Relaxed structures: Nb3Co2In3

In Nb3Co2In3, every In atom was replaced by Mg, Al or Ga. Each began in the structure of Nb3Co2In3, and the atoms and the lattice relaxed within its symmetry.

Nb3Co2In3 (P-62m), spin-polarized, relaxed in LDA (VASP) (doubtful):
{"group": "P-62m", "cell": {"a": 7.114, "c": 2.973}, "sites": [["Co", "2d", "1/3", "2/3", 0.5], ["In", "3g", 0, 0.2391, 0.5], ["Nb", "3f", 0, 0.5866, 0]]}

Nb3Co2Mg3 (P-62m), relaxed in PBEsol (our DFT code):
{"group": "P-62m", "cell": {"a": 7.29, "c": 2.817}, "sites": [["Co", "2d", "1/3", "2/3", 0.5], ["Mg", "3g", 0, 0.2302, 0.5], ["Nb", "3f", 0, 0.575, 0]]}

Nb3Co2Ga3 (P-62m), spin-polarized, unstable to distortion according to a learned potential, relaxed in PBEsol (our DFT code):
{"group": "P-62m", "cell": {"a": 6.756, "c": 2.988}, "sites": [["Co", "2d", "1/3", "2/3", 0.5], ["Ga", "3g", 0, 0.2379, 0.5], ["Nb", "3f", 0, 0.5947, 0]]}

Nb3Co2Ga3 (P-62m), spin-polarized, unstable to distortion according to a learned potential, relaxed in LDA (VASP) (doubtful):
{"group": "P-62m", "cell": {"a": 6.661, "c": 2.994}, "sites": [["Co", "2d", "1/3", "2/3", 0.5], ["Ga", "3g", 0, 0.2374, 0.5], ["Nb", "3f", 0, 0.5931, 0]]}

Nb3Co2Ga3 (P-62m), spin-polarized, unstable to distortion according to a learned potential, relaxed in HSE06 (our DFT code):
{"group": "P-62m", "cell": {"a": 6.805, "c": 3.025}, "sites": [["Co", "2d", "1/3", "2/3", 0.5], ["Ga", "3g", 0, 0.2381, 0.5], ["Nb", "3f", 0, 0.5929, 0]]}

Nb3Co2Al3 (P-62m), held on the lattice of Nb3Co2In3, spin-polarized, relaxed in r2SCAN (our DFT code):
{"group": "P-62m", "cell": {"a": 7.184, "c": 3.089}, "sites": [["Al", "3g", 0, 0.2419, 0.5], ["Co", "2d", "1/3", "2/3", 0.5], ["Nb", "3f", 0, 0.5871, 0]]}

Nb3Co2Al3 (P-62m), held on the lattice of Nb3Co2In3, spin-polarized, relaxed in PBEsol (our DFT code):
{"group": "P-62m", "cell": {"a": 7.142, "c": 3.035}, "sites": [["Al", "3g", 0, 0.2414, 0.5], ["Co", "2d", "1/3", "2/3", 0.5], ["Nb", "3f", 0, 0.589, 0]]}
